Relaxed structures: AuRhO2

In AuRhO2, every O atom was replaced by S or Se. Each began in the structure of AuRhO2, and the atoms and the lattice relaxed within its symmetry.

AuRhO2 (P63/mmc), relaxed in PBEsol (GPAW):
{"group": "P6_3/mmc", "cell": {"a": 3.076, "c": 12.38}, "sites": [["Au", "2c", "1/3", "2/3", 0.25], ["O", "4f", "1/3", "2/3", 0.081], ["Rh", "2a", 0, 0, 0]]}

AuRhO2 (P63/mmc), relaxed in N12 (VASP):
{"group": "P6_3/mmc", "cell": {"a": 3.082, "c": 12.216}, "sites": [["Au", "2c", "1/3", "2/3", 0.25], ["O", "4f", "1/3", "2/3", 0.0811], ["Rh", "2a", 0, 0, 0]]}

AuRhO2 (P63/mmc), relaxed in LDA (Quantum ESPRESSO):
{"group": "P6_3/mmc", "cell": {"a": 3.041, "c": 12.144}, "sites": [["Au", "2c", "1/3", "2/3", 0.25], ["O", "4f", "1/3", "2/3", 0.0815], ["Rh", "2a", 0, 0, 0]]}

AuRhO2 (P63/mmc), relaxed in LAK (VASP):
{"group": "P6_3/mmc", "cell": {"a": 3.179, "c": 12.335}, "sites": [["Au", "2c", "1/3", "2/3", 0.25], ["O", "4f", "1/3", "2/3", 0.0808], ["Rh", "2a", 0, 0, 0]]}

AuRhS2 (P63/mmc), relaxed in PBEsol (GPAW):
{"group": "P6_3/mmc", "cell": {"a": 3.523, "c": 13.924}, "sites": [["Au", "2c", "1/3", "2/3", 0.25], ["Rh", "2a", 0, 0, 0], ["S", "4f", "1/3", "2/3", 0.0843]]}

AuRhS2 (P63/mmc), relaxed in N12 (VASP):
{"group": "P6_3/mmc", "cell": {"a": 3.527, "c": 13.765}, "sites": [["Au", "2c", "1/3", "2/3", 0.25], ["Rh", "2a", 0, 0, 0], ["S", "4f", "1/3", "2/3", 0.084]]}

AuRhSe2 (P63/mmc), relaxed in PBEsol (GPAW):
{"group": "P6_3/mmc", "cell": {"a": 3.698, "c": 14.642}, "sites": [["Au", "2c", "1/3", "2/3", 0.25], ["Rh", "2a", 0, 0, 0], ["Se", "4f", "1/3", "2/3", 0.0842]]}

AuRhSe2 (P63/mmc), relaxed in N12 (VASP):
{"group": "P6_3/mmc", "cell": {"a": 3.717, "c": 14.508}, "sites": [["Au", "2c", "1/3", "2/3", 0.25], ["Rh", "2a", 0, 0, 0], ["Se", "4f", "1/3", "2/3", 0.0833]]}

AuRhSe2 (P63/mmc), relaxed in LDA (Quantum ESPRESSO):
{"group": "P6_3/mmc", "cell": {"a": 3.654, "c": 14.497}, "sites": [["Au", "2c", "1/3", "2/3", 0.25], ["Rh", "2a", 0, 0, 0], ["Se", "4f", "1/3", "2/3", 0.0848]]}

AuRhSe2 (P63/mmc), relaxed in LAK (VASP):
{"group": "P6_3/mmc", "cell": {"a": 3.815, "c": 14.792}, "sites": [["Au", "2c", "1/3", "2/3", 0.25], ["Rh", "2a", 0, 0, 0], ["Se", "4f", "1/3", "2/3", 0.0848]]}
